Relaxed structures: AgCuGa2Se4

Hydrostatic pressure was applied to AgCuGa2Se4. The atoms and the lattice relaxed at each pressure.

AgCuGa2Se4 (I-4), at 1.5 GPa, relaxed in PBEsol (GPAW):
{"group": "I-4", "cell": {"a": 5.699, "c": 11.121}, "sites": [["Ag", "2c", 0, 0.5, 0.25], ["Cu", "2a", 0, 0, 0], ["Ga", "2b", 0, 0, 0.5], ["Ga", "2d", 0, 0.5, 0.75], ["Se", "8g", 0.2359, 0.7434, 0.8814]]}

AgCuGa2Se4 (I-4), at 3 GPa, relaxed in PBEsol (GPAW):
{"group": "I-4", "cell": {"a": 5.664, "c": 11.043}, "sites": [["Ag", "2c", 0, 0.5, 0.25], ["Cu", "2a", 0, 0, 0], ["Ga", "2b", 0, 0, 0.5], ["Ga", "2d", 0, 0.5, 0.75], ["Se", "8g", 0.2358, 0.7437, 0.8815]]}

AgCuGa2Se4 (I-4), at 6 GPa, relaxed in PBEsol (GPAW):
{"group": "I-4", "cell": {"a": 5.603, "c": 10.905}, "sites": [["Ag", "2c", 0, 0.5, 0.25], ["Cu", "2a", 0, 0, 0], ["Ga", "2b", 0, 0, 0.5], ["Ga", "2d", 0, 0.5, 0.75], ["Se", "8g", 0.2357, 0.7444, 0.8816]]}
